Computed properties of InGa5Se2S4 (Cm)

The starting structure is that of GaS (R-3m), with 1/3 of the S replaced by Se and 1/6 of the Ga replaced by In in one ordered arrangement.

We optimised the atoms and lattice with plane-wave HSE06+D3 in VASP, keeping the symmetry. We then ran TASK (VASP) on the result. For comparison we relaxed it with r2SCAN+D3(BJ) (our DFT code).

Computing times, on virtual CPUs of a shared AMD EPYC server
Method | k-points | One run
HSE06+D3 (VASP) | 3×3×3 | not given
r2SCAN+D3(BJ) (our DFT code) | 7×7×7 | 3.2 min on 2 CPUs
LAK (VASP) | 7×7×7 | not given
TASK (VASP) | 7×7×7 | not given
HSE12 (our DFT code) | 4×4×4 | 90 s on 4 CPUs
One run is the wall time to compute the 12-atom cell from scratch, at fixed geometry with those k-points, plus any analysis of its bands, orbitals and charges, which differs between methods. Semilocal runs correct the energies, forces and stresses of HSE06+D3 (VASP) and HSE12 (our DFT code) for a coarse k-mesh, and a single run's time leaves them out.

The formation energy's elemental references include the S8 molecule. HSE06+D3 (VASP): In tests on layered crystals, this functional mostly had a layer's own lattice within 1%, but put the layers 2 to 3% too far apart. TASK is a meta-GGA for band gaps, whose exchange depends strongly on the kinetic energy density, with LDA correlation. The HSE06+D3 k-mesh is coarse, which can put its gap about 0.1 eV off.

data_InGa5Se2S4
_symmetry_space_group_name_H-M 'Cm'
_symmetry_Int_Tables_number 8
_cell_length_a 16.317
_cell_length_b 3.69
_cell_length_c 11.699
_cell_angle_alpha 90
_cell_angle_beta 125.58
_cell_angle_gamma 90
loop_
_atom_site_label
_atom_site_fract_x
_atom_site_fract_y
_atom_site_fract_z
S1 0.6843 0 0.0807
S2 0.9878 0 0.2698
S3 0.6562 0 0.5879
S4 0.3039 0 0.9106
Ga1 0.7278 0 0.31
Ga2 0.4005 0 0.6519
Ga3 0.597 0 0.3522
Ga4 0.0757 0 0.9845
Ga5 0.2654 0 0.6855
Se1 0.3484 0 0.4078
Se2 0.0219 0 0.7415
In1 0.931 0 0.0176

Property | HSE06+D3 | r2SCAN+D3(BJ) | TASK
Band gap (eV) | 2.15 | 1.61 | 2.48
Formation energy (eV/atom) | n/a | −0.758 | n/a
Volume per atom (Å³) | 23.87 | 23.38 | n/a
Harmonic-mean electron mass (m_e) | n/a | 0.197 | n/a

In HSE06+D3 the gap is direct. rVV10 in our DFT code disagrees on the band gap, giving 0.60 eV. Local-orbital LDA in the program CP2K disagrees on the band gap, giving 0.94 eV.